Trigonal LiBiH6 from first principles

LiBiH6 was derived from NaBiF6 (P312) by replacing Na by Li, then replacing F by H.

We optimised the atoms and lattice with plane-wave r2SCAN in our DFT code, keeping the symmetry. We then ran RPA@r2SCAN (VASP) on the result. For comparison we relaxed it with PBEsol (our DFT code) and the hybrid HISS+SOC (our DFT code).

Computing times, on virtual CPUs of a shared Intel Xeon server
Method | k-points | One run
r2SCAN (our DFT code) | 9×9×8 | 61 s on 1 CPU
PBEsol (our DFT code) | 9×9×8 | 23 s on 1 CPU
MS2 (GPAW) | 9×9×8 | not given
HISS+SOC (our DFT code) | 9×9×8 | 4.2 min on 12 CPUs
HSE06 (our DFT code) | 9×9×8 | 83 s on 4 CPUs
RPA@r2SCAN (VASP) | n/a | not given
One run is the wall time to compute the 8-atom cell from scratch, at fixed geometry with those k-points, plus any analysis of its bands, orbitals and charges, which differs between methods. The RPA's time for a cell covers about twenty starts of its program, on the primitive cell and several k-meshes, which count as one run.

The RPA's numerical error is about 5 meV per atom in a crystal with a clear gap and 15 in one without, or at times three times that, so it doesn't resolve smaller differences. HISS is a doubly range-separated hybrid on PBE, with exact exchange only at middle range. The density of states is a broadened average over interpolated bands, and can be 20% or more from the value at the Fermi level itself.

The crystal is trigonal (P312). Its primitive cell in extended XYZ format, in Å:
8
Lattice="4.7024 0 0 -2.3512 4.0724 0 0 0 4.4915" pbc="T T T"
H -0.78 1.366 1.161
H 1.558 2.714 1.161
H -0.778 4.065 1.161
H 0.778 4.065 3.331
H 0.78 1.366 3.331
H -1.558 2.714 3.331
Li 0 0 0
Bi 0 2.715 2.246

Formation energy (eV/atom): r2SCAN gives 0.481, PBEsol gives 0.442, RPA@r2SCAN gives 0.550
Volume per atom (Å³): r2SCAN gives 10.75, PBEsol gives 10.02, HISS+SOC gives 10.56
Density of states at E_F (states/eV per atom): r2SCAN gives 0.14, PBEsol gives 0.14
Highest phonon at Γ (cm⁻¹): r2SCAN gives 1556, PBEsol gives 1425, HISS+SOC gives 1712

It has no band gap in r2SCAN, and the states at the Fermi level are mainly H s. Local-orbital LDA in the program SIESTA disagrees on the formation energy, giving 0.283 eV/atom.

At 0 K, r2SCAN finds no imaginary vibration at the zone centre, though PBEsol finds almost no stiffness against one strain. In r2SCAN it is unstable against its elements.